Computed properties of Ba2ScBiO6 (R-3)

The starting structure is a calculated one, made by putting other elements into a structure from the Materials Project or the Crystallography Open Database and relaxing it with the learned potential PET-OMat.

PBEsol: plane-wave DFT (our DFT code), gave the structure
DD-RSH-CAM: dielectric-dependent hybrid DFT (VASP), at the PBEsol geometry
MACE-MPA-0+D3(BJ): machine-learned potential, relaxed for itself

Computing times, on virtual CPUs of a shared AMD EPYC server
Method | k-points | One run
PBEsol (our DFT code) | 5×5×5 | 16 s on 1 CPU
r2SCAN (our DFT code) | 5×5×5 | 16 s on 1 CPU
HSE06 (our DFT code) | 3×3×3 | 33 s on 1 CPU
DD-RSH-CAM (VASP) | 3×3×3 | not given
MACE-MPA-0+D3(BJ) | n/a | under 1 s on 1 CPU
One run is the wall time to compute the 10-atom cell from scratch, at fixed geometry with those k-points, plus any analysis of its bands, orbitals and charges, which differs between methods. One run of DD-RSH-CAM (VASP) leaves out the run for its permittivity. Semilocal runs correct the energies, forces and stresses of HSE06 (our DFT code) for a coarse k-mesh, and a single run's time leaves them out.

Spin-orbit coupling is left out of the properties listed below, though the crystal holds Bi. A static permittivity above about 25 can be sensitive to the pseudopotential for Ba. Programs then differ by 10 to 40%, and two that agree can share an error. DD-RSH-CAM is a range-separated dielectric-dependent hybrid on PBE, with full exact exchange at short range and a share 1/ε∞ at long range. Its range is here the published mean, and isn't fitted. By the cell's electronic permittivity in r2SCAN, 1/ε∞ is 21.4%.

Method | Band gap (eV) | Formation energy (eV/atom) | Volume per atom (Å³) | Mean static permittivity
PBEsol | 1.94 | −2.523 | 14.52 | 29.3
DD-RSH-CAM | 4.68 | n/a | n/a | n/a
MACE-MPA-0+D3(BJ) | n/a | −2.669 | 14.97 | n/a

In PBEsol the valence edge is mainly O p; the conduction edge is mainly O p, Bi s and Sc d.

At 0 K, PBEsol finds it unstable against strain, though optPBE-vdW in the program VASP finds no imaginary vibration at the zone centre. r2SCAN in our DFT code and the hybrid HSE06 in our DFT code relax the crystal into a higher symmetry, or very nearly so.

The crystal is trigonal (R-3). Its primitive cell in POSCAR format:
Ba2ScBiO6
1.0
2.9522 1.7045 4.8087
-2.9522 1.7045 4.8087
0 -3.4089 4.8087
O Sc Ba Bi
6 1 2 1
Direct
0.2507 0.7249 0.7733
0.7493 0.2751 0.2267
0.7733 0.2507 0.7249
0.2267 0.7493 0.2751
0.7249 0.7733 0.2507
0.2751 0.2267 0.7493
0.5 0.5 0.5
0.25 0.25 0.25
0.75 0.75 0.75
0 0 0